Computed properties of Ca2ZrNbO6 (I4/m)

This crystal was derived from Sr2ZrTiO6 (I4/m; itself made from SrTiO3 by substitution) by replacing Sr by Ca, then replacing Ti by Nb.

Method
We optimised the atoms and lattice with plane-wave PBE, keeping the symmetry. For comparison we relaxed it with the machine-learned potential SevenNet-l3i5 and r2SCAN.

Computing times, on virtual CPUs of a shared Intel Xeon (Granite Rapids) server
Method | k-points | One run
PBE | 8×8×8 | 35 s on 1 CPU
r2SCAN | 8×8×8 | 70 s on 1 CPU
SevenNet-l3i5 | n/a | under 1 s on 1 CPU
One run is the wall time to compute the 10-atom cell from scratch, at fixed geometry with those k-points, plus any analysis of its bands, orbitals and charges, which differs between methods.

A machine-learned potential finds that this structure, once disturbed, distorts and gains at least 27 meV per atom. The density of states is a broadened average over interpolated bands, and can be 20% or more from the value at the Fermi level itself.

Structure
{"space_group": "I4/m (No. 87)", "abc_angstrom": [5.632, 5.632, 8.201], "angles": [90, 90, 90], "sites": [["O", "8h", 0.175, 0.3151, 0], ["O", "4e", 0, 0, 0.2463], ["Nb", "2a", 0, 0, 0], ["Ca", "4d", 0, 0.5, 0.25], ["Zr", "2b", 0, 0, 0.5]]}

Properties
Method | Formation energy (eV/atom) | Volume per atom (Å³) | Density of states at E_F (states/eV per atom)
PBE | −2.976 | 13.01 | 0.28
SevenNet-l3i5 | −2.922 | 13.20 | n/a
r2SCAN | −3.249 | 12.76 | 0.27

It has no band gap in PBE, and the states at the Fermi level are mainly Nb d and Zr d.

Stability
At 0 K, SevenNet-l3i5 finds it unstable, with imaginary vibration at the zone centre (down to 152i cm⁻¹).